Relaxed structures: MgCdZnO3

Biaxial strain was applied to MgCdZnO3 in the (0001) plane. Positive strain is tensile. Indices refer to the conventional cell of the ordered crystal (P3m1). The atoms and the rest of the lattice relaxed, so that the only stress is the imposed one.

MgCdZnO3 (P3m1), relaxed in PBEsol+U (Quantum ESPRESSO):
{"group": "P3m1", "cell": {"a": 3.317, "c": 8.318}, "sites": [["Cd", "1b", "1/3", "2/3", 0.0076], ["Mg", "1a", 0, 0, 0.6543], ["O", "1a", 0, 0, 0.8886], ["O", "1b", "1/3", "2/3", 0.2706], ["O", "1c", "2/3", "1/3", 0.5826], ["Zn", "1c", "2/3", "1/3", 0.3463]]}

MgCdZnO3 (P3m1), -0.5% biaxial strain in the (0001) plane, relaxed in r2SCAN (VASP):
{"group": "P3m1", "cell": {"a": 3.301, "c": 8.381}, "sites": [["Cd", "1b", "1/3", "2/3", 0.0084], ["Mg", "1a", 0, 0, 0.6548], ["O", "1a", 0, 0, 0.8861], ["O", "1b", "1/3", "2/3", 0.2709], ["O", "1c", "2/3", "1/3", 0.5817], ["Zn", "1c", "2/3", "1/3", 0.3481]]}

MgCdZnO3 (P3m1), -0.5% biaxial strain in the (0001) plane, relaxed in PBEsol (VASP):
{"group": "P3m1", "cell": {"a": 3.301, "c": 8.358}, "sites": [["Cd", "1b", "1/3", "2/3", 0.0087], ["Mg", "1a", 0, 0, 0.6544], ["O", "1a", 0, 0, 0.8874], ["O", "1b", "1/3", "2/3", 0.2709], ["O", "1c", "2/3", "1/3", 0.5814], ["Zn", "1c", "2/3", "1/3", 0.3473]]}

MgCdZnO3 (P3m1), -0.5% biaxial strain in the (0001) plane, relaxed in PBEsol+U (Quantum ESPRESSO):
{"group": "P3m1", "cell": {"a": 3.301, "c": 8.351}, "sites": [["Cd", "1b", "1/3", "2/3", 0.0084], ["Mg", "1a", 0, 0, 0.6547], ["O", "1a", 0, 0, 0.8879], ["O", "1b", "1/3", "2/3", 0.27], ["O", "1c", "2/3", "1/3", 0.5821], ["Zn", "1c", "2/3", "1/3", 0.3469]]}

MgCdZnO3 (P3m1), -1% biaxial strain in the (0001) plane, relaxed in r2SCAN (VASP):
{"group": "P3m1", "cell": {"a": 3.284, "c": 8.412}, "sites": [["Cd", "1b", "1/3", "2/3", 0.0092], ["Mg", "1a", 0, 0, 0.6552], ["O", "1a", 0, 0, 0.8855], ["O", "1b", "1/3", "2/3", 0.2703], ["O", "1c", "2/3", "1/3", 0.5812], ["Zn", "1c", "2/3", "1/3", 0.3486]]}

MgCdZnO3 (P3m1), -1% biaxial strain in the (0001) plane, relaxed in PBEsol (VASP):
{"group": "P3m1", "cell": {"a": 3.285, "c": 8.39}, "sites": [["Cd", "1b", "1/3", "2/3", 0.0095], ["Mg", "1a", 0, 0, 0.6548], ["O", "1a", 0, 0, 0.8867], ["O", "1b", "1/3", "2/3", 0.2702], ["O", "1c", "2/3", "1/3", 0.5808], ["Zn", "1c", "2/3", "1/3", 0.3479]]}

MgCdZnO3 (P3m1), -1% biaxial strain in the (0001) plane, relaxed in PBEsol+U (Quantum ESPRESSO):
{"group": "P3m1", "cell": {"a": 3.284, "c": 8.383}, "sites": [["Cd", "1b", "1/3", "2/3", 0.0092], ["Mg", "1a", 0, 0, 0.6552], ["O", "1a", 0, 0, 0.8872], ["O", "1b", "1/3", "2/3", 0.2693], ["O", "1c", "2/3", "1/3", 0.5816], ["Zn", "1c", "2/3", "1/3", 0.3475]]}

MgCdZnO3 (P3m1), -1.5% biaxial strain in the (0001) plane, relaxed in r2SCAN (VASP):
{"group": "P3m1", "cell": {"a": 3.268, "c": 8.443}, "sites": [["Cd", "1b", "1/3", "2/3", 0.0099], ["Mg", "1a", 0, 0, 0.6557], ["O", "1a", 0, 0, 0.8848], ["O", "1b", "1/3", "2/3", 0.2697], ["O", "1c", "2/3", "1/3", 0.5807], ["Zn", "1c", "2/3", "1/3", 0.3492]]}

MgCdZnO3 (P3m1), -1.5% biaxial strain in the (0001) plane, relaxed in PBEsol (VASP):
{"group": "P3m1", "cell": {"a": 3.268, "c": 8.423}, "sites": [["Cd", "1b", "1/3", "2/3", 0.0103], ["Mg", "1a", 0, 0, 0.6553], ["O", "1a", 0, 0, 0.886], ["O", "1b", "1/3", "2/3", 0.2696], ["O", "1c", "2/3", "1/3", 0.5803], ["Zn", "1c", "2/3", "1/3", 0.3486]]}

MgCdZnO3 (P3m1), -1.5% biaxial strain in the (0001) plane, relaxed in PBEsol+U (Quantum ESPRESSO):
{"group": "P3m1", "cell": {"a": 3.267, "c": 8.416}, "sites": [["Cd", "1b", "1/3", "2/3", 0.01], ["Mg", "1a", 0, 0, 0.6556], ["O", "1a", 0, 0, 0.8865], ["O", "1b", "1/3", "2/3", 0.2687], ["O", "1c", "2/3", "1/3", 0.581], ["Zn", "1c", "2/3", "1/3", 0.3481]]}

MgCdZnO3 (P3m1), -1.5% biaxial strain in the (0001) plane, other dimensions held, relaxed in r2SCAN (VASP):
{"group": "P3m1", "cell": {"a": 3.268, "c": 8.348}, "sites": [["Cd", "1b", "1/3", "2/3", 0.0094], ["Mg", "1a", 0, 0, 0.6548], ["O", "1a", 0, 0, 0.8852], ["O", "1b", "1/3", "2/3", 0.2707], ["O", "1c", "2/3", "1/3", 0.5815], ["Zn", "1c", "2/3", "1/3", 0.3485]]}

MgCdZnO3 (P3m1), -1.5% biaxial strain in the (0001) plane, other dimensions held, relaxed in PBEsol (VASP):
{"group": "P3m1", "cell": {"a": 3.268, "c": 8.325}, "sites": [["Cd", "1b", "1/3", "2/3", 0.0097], ["Mg", "1a", 0, 0, 0.6544], ["O", "1a", 0, 0, 0.8864], ["O", "1b", "1/3", "2/3", 0.2707], ["O", "1c", "2/3", "1/3", 0.5812], ["Zn", "1c", "2/3", "1/3", 0.3477]]}

MgCdZnO3 (P3m1), -1.5% biaxial strain in the (0001) plane, other dimensions held, relaxed in PBEsol+U (Quantum ESPRESSO):
{"group": "P3m1", "cell": {"a": 3.267, "c": 8.318}, "sites": [["Cd", "1b", "1/3", "2/3", 0.0094], ["Mg", "1a", 0, 0, 0.6547], ["O", "1a", 0, 0, 0.8868], ["O", "1b", "1/3", "2/3", 0.2698], ["O", "1c", "2/3", "1/3", 0.5819], ["Zn", "1c", "2/3", "1/3", 0.3474]]}
